Relaxed structures: NiSn

In NiSn, a fraction x of the Sn atoms was replaced by In. Every composition used one cell of 12 atoms with 6 of these sites, and the atoms and the lattice relaxed.

NiSn (P63/mmc), relaxed in LDA (CP2K):
{"group": "P6_3/mmc", "cell": {"a": 3.908, "c": 4.914}, "sites": [["Ni", "2a", 0, 0, 0], ["Sn", "2d", "1/3", "2/3", 0.75]]}

Ni6InSn5 (R32), relaxed in PBEsol (our DFT code):
{"group": "R32", "cell": {"a": 6.815, "c": 15.035}, "sites": [["In", "3a", 0, 0, 0], ["Ni", "18f", 0.0015, 0.6639, 0.0836], ["Sn", "6c", 0, 0, 0.333], ["Sn", "9e", 0, 0.3362, 0.5]]}

Ni6InSn5 (R32), relaxed in BEEF-vdW (VASP):
{"group": "R32", "cell": {"a": 6.962, "c": 15.417}, "sites": [["In", "3b", 0, 0, 0.5], ["Ni", "18f", 0.0016, 0.6634, 0.5837], ["Sn", "6c", 0, 0, 0.1671], ["Sn", "9d", 0, 0.3365, 0]]}

Ni6InSn5 (R32), relaxed in r2SCAN+rVV10 (our DFT code):
{"group": "R32", "cell": {"a": 6.817, "c": 15.069}, "sites": [["In", "3a", 0, 0, 0], ["Ni", "18f", 0.0017, 0.6641, 0.0837], ["Sn", "6c", 0, 0, 0.3328], ["Sn", "9e", 0, 0.3364, 0.5]]}

Ni2InSn (P-6m2), relaxed in r2SCAN (our DFT code):
{"group": "P-6m2", "cell": {"a": 3.959, "c": 5.05}, "sites": [["In", "1c", "1/3", "2/3", 0], ["Ni", "2g", 0, 0, 0.2536], ["Sn", "1f", "2/3", "1/3", 0.5]]}

Ni2InSn (P-6m2), relaxed in PBEsol (our DFT code):
{"group": "P-6m2", "cell": {"a": 3.942, "c": 5.016}, "sites": [["In", "1d", "1/3", "2/3", 0.5], ["Ni", "2g", 0, 0, 0.247], ["Sn", "1e", "2/3", "1/3", 0]]}

Ni2InSn (P-6m2), relaxed in BEEF-vdW (VASP):
{"group": "P-6m2", "cell": {"a": 4.035, "c": 5.147}, "sites": [["In", "1d", "1/3", "2/3", 0.5], ["Ni", "2g", 0, 0, 0.2463], ["Sn", "1e", "2/3", "1/3", 0]]}

Ni2InSn (P-6m2), relaxed in r2SCAN+rVV10 (our DFT code):
{"group": "P-6m2", "cell": {"a": 3.942, "c": 5.03}, "sites": [["In", "1c", "1/3", "2/3", 0], ["Ni", "2g", 0, 0, 0.2534], ["Sn", "1f", "2/3", "1/3", 0.5]]}

Ni2InSn (P-6m2), relaxed in HSE06 (our DFT code):
{"group": "P-6m2", "cell": {"a": 3.932, "c": 5.11}, "sites": [["In", "1d", "1/3", "2/3", 0.5], ["Ni", "2g", 0, 0, 0.2452], ["Sn", "1e", "2/3", "1/3", 0]]}

Ni2InSn (P-6m2), relaxed in LDA (CP2K):
{"group": "P-6m2", "cell": {"a": 3.913, "c": 4.94}, "sites": [["In", "1d", "1/3", "2/3", 0.5], ["Ni", "2g", 0, 0, 0.2473], ["Sn", "1e", "2/3", "1/3", 0]]}

Ni6In5Sn (R32), relaxed in r2SCAN+rVV10 (our DFT code):
{"group": "R32", "cell": {"a": 6.854, "c": 15.077}, "sites": [["In", "6c", 0, 0, 0.1663], ["In", "9d", 0, 0.6708, 0], ["Ni", "18f", 0.0018, 0.3289, 0.417], ["Sn", "3b", 0, 0, 0.5]]}

NiIn (P63/mmc), relaxed in LDA (CP2K):
{"group": "P6_3/mmc", "cell": {"a": 3.962, "c": 4.873}, "sites": [["In", "2c", "1/3", "2/3", 0.25], ["Ni", "2a", 0, 0, 0]]}
